Orthorhombic Sr3CoSb2O9 from first principles

The starting structure is Materials Project mp-1218557.

VASP relaxed the atoms and the lattice in PBE+U, with PBE PAW potentials (O, Co, Sr_sv, Sb), a 520 eV cutoff, Gaussian smearing of 0.05 eV, U = 3.32 eV on Co d and 4×4×4 k-points along the computed cell's own vectors. r2SCAN was run once at that geometry, with no U, from the same starting spins. The spins are collinear and spin–orbit coupling is left out, so no moment has an orbital part. An atom's moment is the part within a sphere round it, so the atoms' moments needn't add up to the cell's. In a test, such moments on V to Ni lay typically 0.2 to 0.4 μB from measured ordered moments. In a test, a search of spin orders like the one below ended with antiparallel spins for three in four known antiferromagnets, and with parallel ones for seven in eight ferromagnets.

Computing times, on virtual CPUs of a shared server
Method | k-points | Work | Runs | Total CPU time
PBE+U (VASP) | 4×4×4 | 1 cell of 30 atoms, relaxed | 6 | 4.1 h
r2SCAN (VASP) | 4×4×4 | 1 cell of 30 atoms, fixed geometry | 1 | 89 min
A total includes any relaxation, mostly from another method's geometry, and further runs for band edges, spin states, other properties or references, whose cells and meshes can differ.

A machine-learned potential finds that the relaxed structure, once disturbed, distorts and gains about 24 meV per atom or more. The PBE+U formation energy is against the pure elements, each relaxed by the same method but with no U on Co. It includes the fitted corrections of Wang et al. (2021) that the Materials Project uses: −0.687 eV for each O and −1.638 eV for each Co. In a test on known compounds, such values lay typically 0.05 eV per atom from measured enthalpies, and over 0.18 in one case of ten. It doesn't show whether the crystal is stable against other compounds.

Property | Method and value
Net spin moment of the 30-atom cell | PBE+U gives 0.00 μB, r2SCAN gives 0.00 μB
Formation energy | PBE+U gives −2.443 eV/atom
Volume | PBE+U gives 13.30 Å³ per atom

In PBE+U the state given has antiparallel spins that cancel, and a gap at the computed k-points. Its spins started with sizes of 4 μB on Co. The crystal was first relaxed from a start with parallel spins, and one other pattern of signs was then tried at that geometry. That lay 25 meV per atom of Co below the first state, so it was relaxed in its turn and is the one given. The first had parallel spins, with a net moment of 6.00 μB for this cell. An order that wasn't tried may lie lower. The relaxation kept the symmetry of the atoms and their starting spins. Any distortions of under 0.02 Å were then averaged out.

The crystal is orthorhombic (Immm). Its 30-atom cell in fractional coordinates:
a, b, c = 5.698, 8.181, 9.904 Å; α, β, γ = 114.39°, 106.72°, 90°
O 0.5 0.7452 0
O 0.1624 0.4241 0.3247
O 0.8376 0.0994 0.6753
O 0.5 0.2548 0
O 0.1624 0.9006 0.3247
O 0.8376 0.5759 0.6753
O 0.3351 0.0806 0.1612
O 0 0.7486 0.4972
O 0.6659 0.4189 0.8377
O 0.8261 0.0806 0.1612
O 0.4972 0.7486 0.4972
O 0.1718 0.4189 0.8377
O 0.1739 0.9194 0.8388
O 0.8282 0.5811 0.1623
O 0.5028 0.2514 0.5028
O 0.6649 0.9194 0.8388
O 0.3341 0.5811 0.1623
O 0 0.2514 0.5028
Co 0.1665 0.1665 0.3329
Co 0.8335 0.8335 0.6671
Sr 0.6736 0.9312 0.3473
Sr 0.3264 0.5839 0.6527
Sr 0 0.2317 0
Sr 0.3264 0.0688 0.6527
Sr 0 0.7683 0
Sr 0.6736 0.4161 0.3473
Sb 0.5 0 0
Sb 0.1677 0.6677 0.3354
Sb 0.8323 0.3323 0.6646
Sb 0.5 0.5 0

Spin moments in μB, in the same order of atoms:
PBE+U: 0.00 0.00 0.00 0.00 0.00 0.00 0.02 −0.02 0.00 0.02 −0.02 0.00 −0.02 0.00 0.02 −0.02 0.00 0.02 2.68 −2.68 0.00 0.00 0.00 0.00 0.00 0.00 0.00 0.00 0.00 0.00
r2SCAN: 0.00 0.00 0.00 0.00 0.00 0.00 0.03 −0.03 0.00 0.03 −0.03 0.00 −0.03 0.00 0.03 −0.03 0.00 0.03 2.64 −2.64 0.00 0.00 0.00 0.00 0.00 0.00 0.00 0.00 0.00 0.00